Computed properties of Zn3SiO (Imma)

This crystal was modelled from Ca3SiO (Imma) by replacing Ca by Zn.

How was it computed?
We optimised the atoms and lattice with plane-wave r2SCAN in VASP, keeping the symmetry.

Computing times, on virtual CPUs of a shared Intel Xeon server
Method | k-points | One run
r2SCAN (VASP) | 6×6×6 | not given
r2SCAN (GPAW) | 6×6×6 | 7.9 min on 8 CPUs
HSE06 (VASP) | 6×6×6 | not given
One run is the wall time to compute the 10-atom cell from scratch, at fixed geometry with those k-points, plus any analysis of its bands, orbitals and charges, which differs between methods. HSE06 (VASP) takes its exact exchange from every second k-point along each axis.

The cell's proportions changed by 32% as it relaxed. A machine-learned potential finds that this structure, once disturbed, distorts and gains at least 63 meV per atom. The density of states is a broadened average over interpolated bands, and can be 20% or more from the value at the Fermi level itself.

Where are the atoms?
The crystal is orthorhombic (Imma). Its primitive cell in JSON:
{"lattice_angstrom": [[-2.6403, 4.6775, 2.9517], [2.6403, -4.6775, 2.9517], [2.6403, 4.6775, -2.9517]], "species": ["O", "O", "Si", "Si", "Zn", "Zn", "Zn", "Zn", "Zn", "Zn"], "fractional": [[0.0, 0.0, 0.0], [0.5, 0.0, 0.5], [0.7564, 0.5064, 0.25], [0.2436, 0.4936, 0.75], [0.3529, 0.1029, 0.25], [0.6471, 0.8971, 0.75], [0.8354, 0.5, 0.8354], [0.1646, 0.5, 0.1646], [0.1646, 0.0, 0.6646], [0.8354, 0.0, 0.3354]]}

What does the calculation predict?
Property | r2SCAN
Formation energy (eV/atom) | −0.261
Volume per atom (Å³) | 14.58
Density of states at E_F (states/eV per atom) | 0.15

It has no band gap in r2SCAN. It has none in HSE06 either. The machine-learned potential MACE-MPA-0 has no result, as it relaxes the crystal to another structure.